Crystal record: In2Ga2N3F3 (R3)

In2Ga2N3F3 was built from In2Ga2P3F3 (R3; itself made from In2O3 by substitution) by replacing P by N.

How was it computed?
Structure relaxed by LDA in a DFT program. Also run on that structure: r2SCAN. Relaxed separately: the machine-learned potential PET-MAD-S 1.6.

Computing times, on virtual CPUs of a shared Intel Xeon (Granite Rapids) server
Method | k-points | One run
LDA | 6×6×6 | 75 s on 1 CPU
r2SCAN | 6×6×6 | 55 s on 1 CPU
PET-MAD-S 1.6 | n/a | under 1 s on 1 CPU
One run is the wall time to compute the 10-atom cell from scratch, at fixed geometry with those k-points, plus any analysis of its bands, orbitals and charges, which differs between methods.

An atom moved by 1.3 Å as the cell relaxed, so its bonds may not be those that it was built with.

Where are the atoms?
The crystal is trigonal (R3). Its primitive cell in fractional coordinates:
a, b, c = 5.973, 5.973, 5.973 Å; α, β, γ = 54.53°, 54.53°, 54.53°
F 0.1153 0.7853 0.3525
F 0.7853 0.3525 0.1153
F 0.3525 0.1153 0.7853
N 0.939 0.2726 0.5263
N 0.5263 0.939 0.2726
N 0.2726 0.5263 0.939
Ga 0.5787 0.5787 0.5787
Ga 0.1673 0.1673 0.1673
In 0.9175 0.9175 0.9175
In 0.3454 0.3454 0.3454

What does the calculation predict?
Property | LDA | PET-MAD-S 1.6 | r2SCAN
Band gap (eV) | 0.76 | n/a | 1.21
Formation energy (eV/atom) | −1.214 | −1.215 | n/a
Volume per atom (Å³) | 13.15 | 13.62 | n/a
Bulk modulus (GPa) | n/a | 94 | n/a
Harmonic-mean electron mass (m_e) | 0.172 | n/a | 0.207

In LDA the gap is nearly direct; the valence edge is mainly N p; the conduction edge is mainly In s and N s.

What is known of its stability?
At 0 K, PET-MAD-S 1.6 finds no imaginary vibration in a supercell of 80 atoms.